Relaxed structures: ZnInGaSe4

In ZnInGaSe4, every Se atom was replaced by S or Te. Each began in the structure of ZnInGaSe4, and the atoms and the lattice relaxed within its symmetry.

ZnInGaSe4 (I-4), relaxed in BEEF-vdW (VASP):
{"group": "I-4", "cell": {"a": 5.733, "c": 11.511}, "sites": [["Ga", "2d", 0, 0.5, 0.75], ["In", "2c", 0, 0.5, 0.25], ["Se", "8g", 0.2213, 0.2498, 0.6143], ["Zn", "2a", 0, 0, 0]]}

ZnInGaSe4 (I-4), relaxed in r2SCAN+D4 (our DFT code):
{"group": "I-4", "cell": {"a": 5.614, "c": 11.238}, "sites": [["Ga", "2d", 0, 0.5, 0.75], ["In", "2c", 0, 0.5, 0.25], ["Se", "8g", 0.2216, 0.2506, 0.6139], ["Zn", "2a", 0, 0, 0]]}

ZnInGaSe4 (I-4), relaxed in HSE06 (VASP):
{"group": "I-4", "cell": {"a": 5.645, "c": 11.384}, "sites": [["Ga", "2d", 0, 0.5, 0.75], ["In", "2c", 0, 0.5, 0.25], ["Se", "8g", 0.2238, 0.2516, 0.6161], ["Zn", "2a", 0, 0, 0]]}

ZnInGaS4 (I-4), relaxed in PBEsol (our DFT code):
{"group": "I-4", "cell": {"a": 5.352, "c": 10.671}, "sites": [["Ga", "2d", 0, 0.5, 0.75], ["In", "2c", 0, 0.5, 0.25], ["S", "8g", 0.2237, 0.2543, 0.6149], ["Zn", "2a", 0, 0, 0]]}

ZnInGaS4 (I-4), relaxed in BEEF-vdW (VASP):
{"group": "I-4", "cell": {"a": 5.465, "c": 10.976}, "sites": [["Ga", "2d", 0, 0.5, 0.75], ["In", "2c", 0, 0.5, 0.25], ["S", "8g", 0.227, 0.2578, 0.6181], ["Zn", "2a", 0, 0, 0]]}

ZnInGaS4 (I-4), relaxed in r2SCAN+D4 (our DFT code):
{"group": "I-4", "cell": {"a": 5.371, "c": 10.723}, "sites": [["Ga", "2d", 0, 0.5, 0.75], ["In", "2c", 0, 0.5, 0.25], ["S", "8g", 0.2259, 0.2571, 0.6168], ["Zn", "2a", 0, 0, 0]]}

ZnInGaS4 (I-4), relaxed in HSE06 (VASP):
{"group": "I-4", "cell": {"a": 5.4, "c": 10.887}, "sites": [["Ga", "2d", 0, 0.5, 0.75], ["In", "2c", 0, 0.5, 0.25], ["S", "8g", 0.2287, 0.2586, 0.6194], ["Zn", "2a", 0, 0, 0]]}

ZnInGaTe4 (I-4), relaxed in r2SCAN (our DFT code):
{"group": "I-4", "cell": {"a": 6.1, "c": 12.221}, "sites": [["Ga", "2d", 0, 0.5, 0.75], ["In", "2c", 0, 0.5, 0.25], ["Te", "8g", 0.2237, 0.2495, 0.6133], ["Zn", "2a", 0, 0, 0]]}

ZnInGaTe4 (I-4), relaxed in PBEsol (our DFT code):
{"group": "I-4", "cell": {"a": 6.026, "c": 12.003}, "sites": [["Ga", "2d", 0, 0.5, 0.75], ["In", "2c", 0, 0.5, 0.25], ["Te", "8g", 0.2183, 0.2437, 0.6097], ["Zn", "2a", 0, 0, 0]]}

ZnInGaTe4 (I-4), relaxed in BEEF-vdW (VASP):
{"group": "I-4", "cell": {"a": 6.195, "c": 12.399}, "sites": [["Ga", "2d", 0, 0.5, 0.75], ["In", "2c", 0, 0.5, 0.25], ["Te", "8g", 0.2211, 0.2466, 0.6123], ["Zn", "2a", 0, 0, 0]]}

ZnInGaTe4 (I-4), relaxed in WC (Quantum ESPRESSO):
{"group": "I-4", "cell": {"a": 6.025, "c": 11.992}, "sites": [["Ga", "2d", 0, 0.5, 0.75], ["In", "2c", 0, 0.5, 0.25], ["Te", "8g", 0.2179, 0.2432, 0.6093], ["Zn", "2a", 0, 0, 0]]}

ZnInGaTe4 (I-4), relaxed in r2SCAN+D4 (our DFT code):
{"group": "I-4", "cell": {"a": 6.066, "c": 12.14}, "sites": [["Ga", "2d", 0, 0.5, 0.75], ["In", "2c", 0, 0.5, 0.25], ["Te", "8g", 0.2222, 0.2479, 0.6124], ["Zn", "2a", 0, 0, 0]]}

ZnInGaTe4 (I-4), relaxed in HSE06 (VASP):
{"group": "I-4", "cell": {"a": 6.091, "c": 12.253}, "sites": [["Ga", "2d", 0, 0.5, 0.75], ["In", "2c", 0, 0.5, 0.25], ["Te", "8g", 0.223, 0.2479, 0.6139], ["Zn", "2a", 0, 0, 0]]}

ZnInGaS4 (I-4), held on the lattice of ZnInGaSe4, relaxed in r2SCAN (our DFT code):
{"group": "I-4", "cell": {"a": 5.643, "c": 11.313}, "sites": [["Ga", "2d", 0, 0.5, 0.75], ["In", "2c", 0, 0.5, 0.25], ["S", "8g", 0.2254, 0.7437, 0.874], ["Zn", "2a", 0, 0, 0]]}

ZnInGaS4 (I-4), held on the lattice of ZnInGaSe4, relaxed in PBEsol (our DFT code):
{"group": "I-4", "cell": {"a": 5.592, "c": 11.155}, "sites": [["Ga", "2d", 0, 0.5, 0.75], ["In", "2c", 0, 0.5, 0.25], ["S", "8g", 0.2293, 0.7405, 0.8767], ["Zn", "2a", 0, 0, 0]]}

ZnInGaS4 (I-4), held on the lattice of ZnInGaSe4, relaxed in BEEF-vdW (VASP):
{"group": "I-4", "cell": {"a": 5.733, "c": 11.511}, "sites": [["Ga", "2d", 0, 0.5, 0.75], ["In", "2c", 0, 0.5, 0.25], ["S", "8g", 0.2267, 0.7425, 0.8739], ["Zn", "2a", 0, 0, 0]]}

ZnInGaS4 (I-4), held on the lattice of ZnInGaSe4, relaxed in r2SCAN+D4 (our DFT code):
{"group": "I-4", "cell": {"a": 5.614, "c": 11.238}, "sites": [["Ga", "2d", 0, 0.5, 0.75], ["In", "2c", 0, 0.5, 0.25], ["S", "8g", 0.2274, 0.7418, 0.875], ["Zn", "2a", 0, 0, 0]]}

ZnInGaS4 (I-4), held on the lattice of ZnInGaSe4, relaxed in HSE06 (VASP):
{"group": "I-4", "cell": {"a": 5.646, "c": 11.385}, "sites": [["Ga", "2d", 0, 0.5, 0.75], ["In", "2c", 0, 0.5, 0.25], ["S", "8g", 0.2256, 0.7449, 0.8723], ["Zn", "2a", 0, 0, 0]]}
